Relaxed structures: GaCl

In GaCl, every Cl atom was replaced by F, Br or I. Each began in the structure of GaCl, and the atoms and the lattice relaxed within its symmetry.

GaCl (C2/m), relaxed in LDA (VASP):
{"group": "C2/m", "cell": {"a": 8.861, "b": 4.577, "c": 5.456, "beta": 119.19}, "sites": [["Cl", "4i", 0.1017, 0, 0.3356], ["Ga", "4i", 0.1989, 0, 0.993]]}

GaCl (C2/m), relaxed in r2SCAN+D3(BJ) (GPAW):
{"group": "C2/m", "cell": {"a": 8.745, "b": 4.6, "c": 5.945, "beta": 116.27}, "sites": [["Cl", "4i", 0.094, 0, 0.3108], ["Ga", "4i", 0.1995, 0, 0.9984]]}

GaF (Imma), relaxed in rVV10 (our DFT code):
{"group": "Imma", "cell": {"a": 4.356, "b": 4.861, "c": 6.658}, "sites": [["F", "4e", 0, 0.25, 0.6453], ["Ga", "4e", 0, 0.25, 0.9496]]}

GaF (started in Imma), relaxed in r2SCAN+D3(BJ) (GPAW):
{"group": "C2/m", "cell": {"a": 7.882, "b": 4.703, "c": 4.198, "beta": 122.02}, "sites": [["F", "4i", 0.1029, 0, 0.8528], ["Ga", "4i", 0.1965, 0, 0.4464]]}

GaF (started in Imma), relaxed in LDA (SIESTA):
{"group": "C2/m", "cell": {"a": 7.809, "b": 4.694, "c": 4.209, "beta": 122.6}, "sites": [["F", "4i", 0.1046, 0, 0.3545], ["Ga", "4i", 0.1989, 0, 0.9489]]}

GaBr (C2/m), unstable to distortion according to a learned potential, relaxed in rVV10 (our DFT code):
{"group": "C2/m", "cell": {"a": 9.034, "b": 4.71, "c": 6.637, "beta": 114.31}, "sites": [["Br", "4i", 0.0936, 0, 0.309], ["Ga", "4i", 0.2025, 0, 0.9995]]}

GaBr (C2/m), unstable to distortion according to a learned potential, relaxed in r2SCAN+D3(BJ) (GPAW):
{"group": "C2/m", "cell": {"a": 8.76, "b": 4.592, "c": 6.833, "beta": 112.72}, "sites": [["Br", "4i", 0.0885, 0, 0.2934], ["Ga", "4i", 0.2015, 0, 0.9996]]}

GaBr (C2/m), unstable to distortion according to a learned potential, relaxed in HSE06+D3(BJ) (our DFT code):
{"group": "C2/m", "cell": {"a": 8.803, "b": 4.593, "c": 6.668, "beta": 113.58}, "sites": [["Br", "4i", 0.0907, 0, 0.2993], ["Ga", "4i", 0.2011, 0, 0.9998]]}

GaBr (C2/m), unstable to distortion according to a learned potential, relaxed in LDA (SIESTA):
{"group": "C2/m", "cell": {"a": 8.735, "b": 4.58, "c": 6.518, "beta": 113.96}, "sites": [["Br", "4i", 0.0938, 0, 0.3087], ["Ga", "4i", 0.2025, 0, 0.9995]]}

GaI (C2/m), relaxed in rVV10 (our DFT code):
{"group": "C2/m", "cell": {"a": 9.065, "b": 4.693, "c": 7.654, "beta": 110.96}, "sites": [["Ga", "4i", 0.2042, 0, 0.9999], ["I", "4i", 0.0901, 0, 0.2985]]}

GaI (C2/m), relaxed in LDA (VASP):
{"group": "C2/m", "cell": {"a": 8.689, "b": 4.543, "c": 7.485, "beta": 110.57}, "sites": [["Ga", "4i", 0.2038, 0, 0.9998], ["I", "4i", 0.0898, 0, 0.2967]]}

GaI (C2/m), relaxed in r2SCAN+D3(BJ) (GPAW):
{"group": "C2/m", "cell": {"a": 8.869, "b": 4.593, "c": 7.808, "beta": 110.06}, "sites": [["Ga", "4i", 0.2036, 0, 0.9998], ["I", "4i", 0.0862, 0, 0.2855]]}

GaI (C2/m), relaxed in HSE06+D3(BJ) (our DFT code):
{"group": "C2/m", "cell": {"a": 8.831, "b": 4.58, "c": 7.568, "beta": 110.63}, "sites": [["Ga", "4i", 0.2032, 0, 0.9999], ["I", "4i", 0.0886, 0, 0.2935]]}

GaBr (C2/m), held on the lattice of GaCl, relaxed in rVV10 (our DFT code):
{"group": "C2/m", "cell": {"a": 9.013, "b": 4.736, "c": 5.813, "beta": 118.17}, "sites": [["Br", "4i", 0.1056, 0, 0.3429], ["Ga", "4i", 0.2073, 0, 0.9962]]}

GaBr (C2/m), held on the lattice of GaCl, relaxed in r2SCAN+D3(BJ) (GPAW):
{"group": "C2/m", "cell": {"a": 8.745, "b": 4.599, "c": 5.944, "beta": 116.28}, "sites": [["Br", "4i", 0.1006, 0, 0.3304], ["Ga", "4i", 0.2052, 0, 0.9984]]}

GaBr (C2/m), held on the lattice of GaCl, relaxed in HSE06+D3(BJ) (our DFT code):
{"group": "C2/m", "cell": {"a": 8.756, "b": 4.61, "c": 5.903, "beta": 116.8}, "sites": [["Br", "4i", 0.1017, 0, 0.3321], ["Ga", "4i", 0.2048, 0, 0.9983]]}

GaBr (C2/m), held on the lattice of GaCl, relaxed in LDA (SIESTA):
{"group": "C2/m", "cell": {"a": 9.001, "b": 4.613, "c": 5.411, "beta": 119.95}, "sites": [["Br", "4i", 0.1097, 0, 0.3562], ["Ga", "4i", 0.2069, 0, 0.9875]]}
